Orthorhombic La3SnVO8 from first principles

The starting structure is that of La3PbVO8 (Cmcm), with Pb replaced by Sn.

VASP relaxed the atoms and the lattice in PBE+U, with PBE PAW potentials (O, V_pv, Sn_d, La), a 520 eV cutoff, Gaussian smearing of 0.05 eV, U = 3.25 eV on V d and 4×4×3 k-points along the computed cell's own vectors. r2SCAN was run once at that geometry, with no U, from the same starting spins. The spins are collinear and spin–orbit coupling is left out, so no moment has an orbital part. An atom's moment is the part within a sphere round it, so the atoms' moments needn't add up to the cell's.

Computing times, on virtual CPUs of a shared Intel Xeon server
Method | k-points | Work | Runs | Total CPU time
PBE+U (VASP) | 4×4×3 | 1 cell of 26 atoms, relaxed | 3 | 3.3 h
r2SCAN (VASP) | 4×4×3 | 1 cell of 26 atoms, fixed geometry | 1 | 3.9 h
A total includes any relaxation, mostly from another method's geometry, and further runs for band edges, spin states, other properties or references, whose cells and meshes can differ.

The PBE+U formation energy is against the pure elements, each relaxed by the same method but with no U on V. It includes the fitted corrections of Wang et al. (2021) that the Materials Project uses: −0.687 eV for each O and −1.700 eV for each V. In a test on known compounds, such values lay typically 0.05 eV per atom from measured enthalpies, and over 0.18 in one case of ten. It doesn't show whether the crystal is stable against other compounds.

The crystal is orthorhombic, Cmcm (No. 63), with a = 5.892 Å, b = 17.951 Å, c = 7.931 Å. These and the sites are of the conventional cell, and the computed one has 26 atoms.

Element | Site | Position | Spin moment in PBE+U (μB) | Spin moment in r2SCAN (μB)
O | 8f | 0, 0.7388, 0.0687 | 0.00 | 0.00
O | 8e | 0.2416, 0, 0 | 0.00 | 0.00
O | 8g | 0.2436, 0.3794, 1/4 | 0.00 | 0.00
O | 8g | 0.2643, 0.1238, 1/4 | 0.00 | 0.00
V | 4c | 0, 0.6858, 1/4 | 0.00 | 0.00
Sn | 4c | 0, 0.2934, 1/4 | 0.00 | 0.00
La | 4c | 0, 0.4938, 1/4 | 0.00 | 0.00
La | 8f | 0, 0.1053, 0.5091 | 0.00 | 0.00

Net spin moment of the 26-atom cell: PBE+U gives 0.00 μB, r2SCAN gives 0.00 μB
Formation energy: PBE+U gives −3.242 eV/atom
Volume: PBE+U gives 16.13 Å³ per atom

In PBE+U the state given has no atom with a moment of 0.1 μB or more, and a gap at the computed k-points. Its spins started with sizes of 3 μB on V. The crystal was first relaxed from a start with parallel spins, and one other pattern of signs was then tried at that geometry. That ended with much the same moments as the first. An order that wasn't tried may lie lower. The relaxation kept the symmetry of the atoms and their starting spins. Any distortions of under 0.02 Å were then averaged out.